Relaxed structures: Hg2ZnSeTe2

Films of Hg2ZnSeTe2 with (100) faces were cut to different thicknesses. Each has the bulk's composition, and bare surfaces. Indices refer to the conventional cell of the ordered crystal (Imm2). On the tetragonal axes of the simpler crystal in which Se and Te aren't told apart, (100) is of the type {100}. The in-plane lattice was held at the bulk's, and all atoms relaxed.

The (100) surface of Hg2ZnSeTe2 (Imm2), 4.4 Å film, relaxed in PBEsol (GPAW):
12
Lattice="18.7042 0 0 0 4.4177 0 0 0 15.1944" pbc="T T F"
Te 4.408 0 6.019
Te 16.805 0 6.016
Se 10.858 0 6.78
Zn 3.334 2.209 6.917
Hg 15.677 2.209 7.235
Hg 0.355 0 7.56
Hg 9.707 2.209 7.634
Hg 6.325 0 7.959
Zn 12.686 0 8.277
Se 1.506 2.209 8.414
Te 7.452 2.209 9.178
Te 13.76 2.209 9.175

The (100) surface of Hg2ZnSeTe2 (Imm2), 6.6 Å film, relaxed in PBEsol (GPAW):
18
Lattice="18.7042 0 0 0 4.4177 0 0 0 17.3889" pbc="T T F"
Te 17.311 0 6.182
Te 4.334 0 6.255
Se 11.089 0 6.528
Hg 15.86 2.209 6.933
Zn 3.201 2.209 7.034
Hg 9.78 2.209 7.035
Hg 5.732 0 8.694
Zn 12.206 0 8.694
Hg 18.533 0 8.694
Se 1.469 2.209 8.694
Te 7.546 2.209 8.694
Te 13.727 2.209 8.694
Zn 3.201 2.209 10.355
Hg 9.78 2.209 10.354
Hg 15.86 2.209 10.456
Se 11.089 0 10.861
Te 4.334 0 11.134
Te 17.311 0 11.207

The (100) surface of Hg2ZnSeTe2 (Imm2), 8.8 Å film, relaxed in PBEsol (GPAW):
24
Lattice="18.7042 0 0 0 4.4177 0 0 0 19.5833" pbc="T T F"
Te 4.045 0 6.269
Te 17.405 0 6.265
Se 11.203 0 6.375
Hg 9.942 2.209 6.963
Hg 15.977 2.209 7.1
Zn 3.094 2.209 7.285
Hg 5.921 0 8.309
Zn 12.35 0 8.504
Te 7.661 2.209 8.515
Hg 18.652 0 8.732
Te 13.81 2.209 8.769
Se 1.517 2.209 9.083
Se 10.869 0 10.5
Te 4.458 0 10.814
Hg 9.3 2.209 10.851
Te 17.013 0 11.068
Zn 2.998 2.209 11.08
Hg 15.273 2.209 11.274
Zn 12.446 0 12.299
Hg 6.625 0 12.484
Hg 0.59 0 12.62
Se 1.851 2.209 13.208
Te 8.053 2.209 13.319
Te 13.397 2.209 13.315
